Relaxed structures: Ca2AuZn3

In Ca2AuZn3, every Zn atom was replaced by Cu, Ga or In. Each began in the structure of Ca2AuZn3, and the atoms and the lattice relaxed within its symmetry.

Ca2AuZn3 (Cm), relaxed in r2SCAN+SOC:
{"group": "Cm", "cell": {"a": 10.433, "b": 4.535, "c": 7.3, "beta": 133.73}, "sites": [["Au", "2a", 0.115, 0.5, 0.4139], ["Ca", "2a", 0.0038, 0, 0.0038], ["Ca", "2a", 0.4023, 0.5, 0.3981], ["Zn", "2a", 0.1189, 0.5, 0.8005], ["Zn", "2a", 0.2841, 0, 0.9686], ["Zn", "2a", 0.2929, 0, 0.6031]]}

Ca2AuCu3 (Cm), relaxed in PBEsol:
{"group": "Cm", "cell": {"a": 10.16, "b": 4.338, "c": 6.971, "beta": 133.15}, "sites": [["Au", "2a", 0.3878, 0, 0.1883], ["Ca", "2a", 0.0971, 0, 0.5939], ["Ca", "2a", 0.4964, 0.5, 0.9944], ["Cu", "2a", 0.1956, 0.5, 0.0055], ["Cu", "2a", 0.2218, 0.5, 0.3988], ["Cu", "2a", 0.384, 0, 0.5729]]}

Ca2AuCu3 (Cm), relaxed in r2SCAN+SOC:
{"group": "Cm", "cell": {"a": 10.254, "b": 4.361, "c": 7.052, "beta": 133.4}, "sites": [["Au", "2a", 0.1128, 0.5, 0.4124], ["Ca", "2a", 0.003, 0, 0.0011], ["Ca", "2a", 0.4035, 0.5, 0.3999], ["Cu", "2a", 0.1157, 0.5, 0.8034], ["Cu", "2a", 0.2788, 0, 0.9574], ["Cu", "2a", 0.3034, 0, 0.6138]]}

Ca2AuGa3 (Cm), relaxed in PBEsol:
{"group": "Cm", "cell": {"a": 10.493, "b": 4.435, "c": 7.163, "beta": 132.07}, "sites": [["Au", "2a", 0.1168, 0.5, 0.4083], ["Ca", "2a", 0.4082, 0.5, 0.4024], ["Ca", "2a", 0.4977, 0.5, 0.9971], ["Ga", "2a", 0.1145, 0.5, 0.804], ["Ga", "2a", 0.289, 0, 0.5955], ["Ga", "2a", 0.291, 0, 0.9807]]}

Ca2AuGa3 (Cm), relaxed in r2SCAN+SOC:
{"group": "Cm", "cell": {"a": 10.587, "b": 4.441, "c": 7.254, "beta": 132.26}, "sites": [["Au", "2a", 0.117, 0.5, 0.4074], ["Ca", "2a", 0.4085, 0.5, 0.4025], ["Ca", "2a", 0.498, 0.5, 0.998], ["Ga", "2a", 0.1145, 0.5, 0.8045], ["Ga", "2a", 0.2884, 0, 0.5962], ["Ga", "2a", 0.2905, 0, 0.9794]]}

Ca2AuIn3 (Cm), relaxed in PBEsol:
{"group": "Cm", "cell": {"a": 11.07, "b": 4.769, "c": 7.42, "beta": 130.65}, "sites": [["Au", "2a", 0.1196, 0.5, 0.4049], ["Ca", "2a", 0.4085, 0.5, 0.4035], ["Ca", "2a", 0.4946, 0.5, 0.9948], ["In", "2a", 0.1138, 0.5, 0.7966], ["In", "2a", 0.2795, 0, 0.5786], ["In", "2a", 0.3011, 0, 0.0096]]}

Ca2AuIn3 (Cm), relaxed in r2SCAN+SOC:
{"group": "Cm", "cell": {"a": 11.174, "b": 4.784, "c": 7.526, "beta": 130.78}, "sites": [["Au", "2a", 0.1189, 0.5, 0.4045], ["Ca", "2a", 0.4072, 0.5, 0.4021], ["Ca", "2a", 0.4965, 0.5, 0.9977], ["In", "2a", 0.1139, 0.5, 0.7954], ["In", "2a", 0.279, 0, 0.5801], ["In", "2a", 0.3015, 0, 0.0081]]}

Ca2AuCu3 (Cm), held on the lattice of Ca2AuZn3, relaxed in r2SCAN:
{"group": "Cm", "cell": {"a": 10.436, "b": 4.546, "c": 7.312, "beta": 133.73}, "sites": [["Au", "2a", 0.1143, 0.5, 0.4114], ["Ca", "2a", 0.4096, 0.5, 0.4064], ["Ca", "2a", 0.4976, 0.5, 0.9951], ["Cu", "2a", 0.1169, 0.5, 0.8058], ["Cu", "2a", 0.2781, 0, 0.9573], ["Cu", "2a", 0.3005, 0, 0.6121]]}

Ca2AuCu3 (Cm), held on the lattice of Ca2AuZn3, relaxed in PBEsol:
{"group": "Cm", "cell": {"a": 10.354, "b": 4.513, "c": 7.209, "beta": 133.51}, "sites": [["Au", "2a", 0.1137, 0.5, 0.4136], ["Ca", "2a", 0.4078, 0.5, 0.4049], ["Ca", "2a", 0.4992, 0.5, 0.997], ["Cu", "2a", 0.1166, 0.5, 0.8031], ["Cu", "2a", 0.2792, 0, 0.9568], ["Cu", "2a", 0.3005, 0, 0.6127]]}

Ca2AuCu3 (Cm), held on the lattice of Ca2AuZn3, relaxed in r2SCAN+SOC:
{"group": "Cm", "cell": {"a": 10.433, "b": 4.535, "c": 7.3, "beta": 133.73}, "sites": [["Au", "2a", 0.1146, 0.5, 0.4128], ["Ca", "2a", 0.4089, 0.5, 0.4055], ["Ca", "2a", 0.4981, 0.5, 0.996], ["Cu", "2a", 0.1165, 0.5, 0.8034], ["Cu", "2a", 0.2795, 0, 0.9597], ["Cu", "2a", 0.2995, 0, 0.6107]]}
